CaSc2TiO6 (R-3)

CaSc2TiO6 was modelled from MgLa2HfO6 (R-3) by replacing La by Sc, then replacing Mg by Ca, then replacing Hf by Ti.

The geometry is from r2SCAN (our DFT code, 500 eV cutoff) under symmetry constraints. Values from the hybrid HSE06 (our DFT code), PBEsol (our DFT code) and the machine-learned potential SevenNet-0 follow a separate relaxation.

Computing times, on virtual CPUs of a shared AMD EPYC server
Method | k-points | One run
r2SCAN (our DFT code) | 6×6×6 | 32 s on 1 CPU
PBEsol (our DFT code) | 6×6×6 | 34 s on 1 CPU
r2SCAN+rVV10 (our DFT code) | 6×6×6 | 30 s on 1 CPU
MS1 (VASP) | 6×6×6 | not given
DSH (our DFT code) | 4×4×4 | 92 s on 1 CPU
HSE06 (our DFT code) | 3×3×3 | 32 s on 1 CPU
SevenNet-0 | n/a | under 1 s on 1 CPU
One run is the wall time to compute the 10-atom cell from scratch, at fixed geometry with those k-points, plus any analysis of its bands, orbitals and charges, which differs between methods. One run of DSH (our DFT code) leaves out the run for its permittivity. Semilocal runs correct the energies, forces and stresses of HSE06 (our DFT code) for a coarse k-mesh, and a single run's time leaves them out.

The HSE06 k-mesh is coarse, which can put its gap about 0.05 eV off.

Property | Method and value
Band gap (eV) | r2SCAN gives 4.00, HSE06 gives 5.31, PBEsol gives 3.57
Formation energy (eV/atom) | r2SCAN gives −3.561, HSE06 gives −3.438, PBEsol gives −3.360, SevenNet-0 gives −3.309
Volume per atom (Å³) | r2SCAN gives 13.17, HSE06 gives 13.17, PBEsol gives 13.00, SevenNet-0 gives 13.44
Mean static permittivity | r2SCAN gives 20.6, PBEsol gives 22.1
Bulk modulus (GPa) | HSE06 gives 113, PBEsol gives 113, SevenNet-0 gives 94
Harmonic-mean electron mass (m_e) | HSE06 gives 2.971, PBEsol gives 3.067

In r2SCAN the valence edge is mainly O p; the conduction edge is mainly Ti d. The hybrid DSH in our DFT code disagrees on the band gap, giving 6.97 eV.

At 0 K, r2SCAN finds no imaginary vibration at the zone centre.

{"space_group": "R-3 (No. 148, hexagonal axes)", "abc_angstrom": [5.292, 5.292, 16.299], "angles": [90, 90, 120], "sites": [["O", "18f", 0.0317, 0.3324, 0.1031], ["Ca", "3a", 0, 0, 0], ["Sc", "6c", 0, 0, 0.19], ["Ti", "3b", 0, 0, 0.5]]}

Ca has 6 O at 2.38 Å; Sc has 6 O at 2.04 to 2.20 Å; Ti has 6 O at 1.98 Å.